Relaxed structures: In2GeSiO7

In In2GeSiO7, one In atom in 6 was replaced by Sc or Sn. All runs used one cell of 33 atoms, in which the atoms and the lattice relaxed.

In2GeSiO7 (Cm), relaxed in r2SCAN+D3(BJ)-ATM+SOC:
{"group": "Cm", "cell": {"a": 6.64, "b": 8.708, "c": 4.821, "beta": 102.39}, "sites": [["Ge", "2a", 0.268, 0.5, 0.5928], ["In", "4b", 0.4973, 0.1932, 0.0002], ["O", "2a", 0.0148, 0, 0.5274], ["O", "2a", 0.1115, 0.5, 0.2546], ["O", "2a", 0.4072, 0, 0.7013], ["O", "4b", 0.2332, 0.1542, 0.2201], ["O", "4b", 0.2565, 0.3315, 0.7854], ["Si", "2a", 0.2245, 0, 0.4127]]}

Sc substituting for In in In2GeSiO7 (Cm), 1 in 6, relaxed in r2SCAN:
33
Lattice="5.2521 0.0038 -5.0835 4.6826 4.3489 4.3935 4.6844 -4.3591 4.4018" pbc="T T T"
O 8.64 -2.157 -1.807
O 6.148 -0.826 -1.443
In 8.249 -0.491 -0.562
Sc 4.957 0.524 -0.345
In 1.666 -0.487 -0.115
O 10.287 -3.63 0.292
O 10.265 -0.706 0.309
O 6.918 0.716 0.507
O 3.715 -0.718 0.728
O 8.06 -2.181 0.853
O 4.742 2.144 1.059
Ge 10.613 -2.17 1.196
Ge 7.306 2.166 1.405
Ge 4 -2.173 1.648
O 9.029 2.115 1.575
O 5.714 -2.265 1.911
Si 10.568 2.18 2.046
Si 7.271 -2.196 2.29
Si 3.953 2.178 2.496
O 10.018 -2.203 2.828
O 10.898 0.834 2.931
O 6.723 2.175 3.04
O 7.646 -3.52 3.187
O 7.576 -0.835 3.156
O 4.263 0.835 3.39
O 4.291 3.524 3.373
In 12.953 0.493 3.813
In 9.633 -0.501 4.055
In 6.316 0.5 4.288
O 11.651 -0.725 4.922
O 8.327 0.71 5.154
O 6.139 2.196 5.709
O 7.081 -2.155 6.498

Sc substituting for In in In2GeSiO7 (Cm), 1 in 6, relaxed in PBEsol:
33
Lattice="5.2111 0.0051 -5.1194 4.6305 4.3618 4.4073 4.633 -4.3758 4.4186" pbc="T T T"
O 8.594 -2.164 -1.803
O 6.085 -0.825 -1.449
In 8.169 -0.49 -0.576
Sc 4.908 0.523 -0.353
In 1.646 -0.484 -0.12
O 10.174 -3.674 0.294
O 10.156 -0.682 0.312
O 6.842 0.698 0.508
O 3.672 -0.699 0.727
O 8.048 -2.191 0.866
O 4.743 2.141 1.069
Ge 10.459 -2.181 1.184
Ge 7.202 2.173 1.397
O 8.948 2.136 1.495
Ge 3.911 -2.178 1.645
O 5.656 -2.266 1.831
Si 10.469 2.191 2.038
Si 7.198 -2.203 2.286
Si 3.909 2.179 2.495
O 9.938 -2.22 2.855
O 10.784 0.836 2.93
O 6.684 2.18 3.067
O 7.564 -3.529 3.199
O 7.494 -0.833 3.156
O 4.215 0.831 3.399
O 4.241 3.533 3.38
In 12.818 0.486 3.809
In 9.528 -0.504 4.062
In 6.242 0.497 4.299
O 11.517 -0.705 4.944
O 8.225 0.681 5.185
O 6.137 2.205 5.752
O 6.995 -2.174 6.463

Sc substituting for In in In2GeSiO7 (Cm), 1 in 6, relaxed in r2SCAN+D3(BJ)-ATM+SOC:
33
Lattice="5.244 0.0036 -5.0824 4.6675 4.3371 4.3845 4.67 -4.3484 4.3932" pbc="T T T"
O 8.629 -2.152 -1.806
O 6.135 -0.823 -1.448
In 8.229 -0.487 -0.568
Sc 4.945 0.519 -0.348
In 1.661 -0.482 -0.116
O 10.259 -3.627 0.29
O 10.237 -0.698 0.306
O 6.899 0.708 0.507
O 3.703 -0.711 0.729
O 8.047 -2.176 0.847
O 4.737 2.139 1.055
Ge 10.58 -2.165 1.188
Ge 7.283 2.16 1.399
Ge 3.982 -2.168 1.644
O 9.008 2.11 1.551
O 5.698 -2.261 1.891
Si 10.541 2.174 2.031
Si 7.252 -2.191 2.278
Si 3.941 2.172 2.486
O 9.997 -2.198 2.822
O 10.869 0.829 2.916
O 6.713 2.169 3.036
O 7.555 -0.831 3.143
O 7.626 -3.513 3.176
O 4.251 0.83 3.38
O 4.279 3.516 3.364
In 12.918 0.487 3.799
In 9.605 -0.497 4.043
In 6.296 0.495 4.278
O 11.616 -0.718 4.913
O 8.299 0.7 5.148
O 6.129 2.19 5.699
O 7.058 -2.15 6.474

Sn substituting for In in In2GeSiO7 (Cm), 1 in 6, relaxed in r2SCAN:
33
Lattice="5.3508 0.037 -5.0506 4.7849 4.329 4.351 4.7821 -4.3869 4.4117" pbc="T T T"
O 7.86 1.858 -2.744
O 8.721 -1.959 -1.724
O 5.575 -0.856 -1.669
Sn 4.94 0.54 -0.392
In 8.731 -0.349 -0.295
In 1.642 -0.49 -0.14
O 10.476 -3.566 0.244
O 10.753 -0.746 0.404
O 6.908 0.629 0.369
O 11.537 2.236 0.601
O 3.746 -0.648 0.776
O 8.17 -2.122 0.884
O 4.783 2.149 1.031
Ge 10.982 -2.247 1.263
O 9.136 1.544 1.254
Ge 7.44 2.083 1.286
Ge 4.131 -2.061 1.757
Si 10.573 2.077 1.916
O 5.836 -2.103 2.102
Si 7.427 -2.115 2.333
Si 4.084 2.091 2.531
O 10.213 -2.211 2.842
O 11.088 0.886 2.926
O 7.008 2.201 2.969
O 7.772 -3.472 3.223
O 7.85 -0.782 3.183
O 4.356 3.493 3.323
O 4.598 0.795 3.394
In 13.197 0.575 3.767
In 9.884 -0.453 4.091
In 6.602 0.536 4.291
O 11.953 -0.785 4.862
O 8.586 0.788 5.221

Sn substituting for In in In2GeSiO7 (Cm), 1 in 6, relaxed in PBEsol:
33
Lattice="5.3326 0.039 -5.0706 4.7715 4.3372 4.3697 4.7687 -4.3985 4.4339" pbc="T T T"
O 8.674 -1.958 -1.716
O 5.572 -0.849 -1.69
Sn 4.923 0.532 -0.398
In 8.708 -0.347 -0.288
In 1.633 -0.494 -0.136
O 10.432 -3.583 0.246
O 10.718 -0.734 0.415
O 6.893 0.615 0.366
O 3.715 -0.643 0.781
O 8.168 -2.126 0.896
O 4.822 2.153 1.049
O 9.103 1.549 1.249
Ge 10.937 -2.252 1.268
Ge 7.39 2.09 1.29
Ge 4.096 -2.066 1.769
Si 10.542 2.078 1.924
O 5.813 -2.087 2.105
Si 7.409 -2.117 2.348
O 2.51 1.811 2.28
Si 4.082 2.093 2.544
O 10.184 -2.214 2.865
O 11.054 0.88 2.942
O 6.991 2.205 2.994
O 7.737 -3.485 3.242
O 7.836 -0.779 3.205
O 4.34 3.504 3.343
O 4.585 0.785 3.413
In 13.153 0.578 3.788
In 9.857 -0.454 4.113
In 6.585 0.535 4.309
O 11.91 -0.77 4.893
O 8.557 0.768 5.26
O 6.192 2.195 5.678

Sn substituting for In in In2GeSiO7 (Cm), 1 in 6, relaxed in r2SCAN+D3(BJ)-ATM+SOC:
33
Lattice="5.344 0.0358 -5.046 4.772 4.3167 4.3409 4.7714 -4.3773 4.4018" pbc="T T T"
O 7.846 1.839 -2.738
O 8.701 -1.953 -1.725
O 5.562 -0.853 -1.674
Sn 4.929 0.537 -0.394
In 8.714 -0.346 -0.3
In 1.639 -0.486 -0.143
O 10.454 -3.562 0.237
O 10.736 -0.745 0.399
O 6.89 0.621 0.368
O 3.736 -0.644 0.774
O 8.156 -2.119 0.875
O 4.771 2.143 1.025
O 9.119 1.535 1.238
Ge 10.96 -2.246 1.256
Ge 7.424 2.075 1.28
Ge 4.119 -2.055 1.755
Si 10.553 2.07 1.903
O 5.823 -2.095 2.097
Si 7.413 -2.109 2.322
Si 4.075 2.081 2.523
O 10.193 -2.207 2.833
O 11.066 0.881 2.913
O 7 2.195 2.962
O 7.755 -3.464 3.212
O 7.839 -0.777 3.168
O 4.345 3.483 3.314
O 4.594 0.785 3.382
In 13.169 0.567 3.751
In 9.864 -0.45 4.081
In 6.589 0.53 4.279
O 11.926 -0.783 4.851
O 8.565 0.779 5.215
O 6.174 2.193 5.637
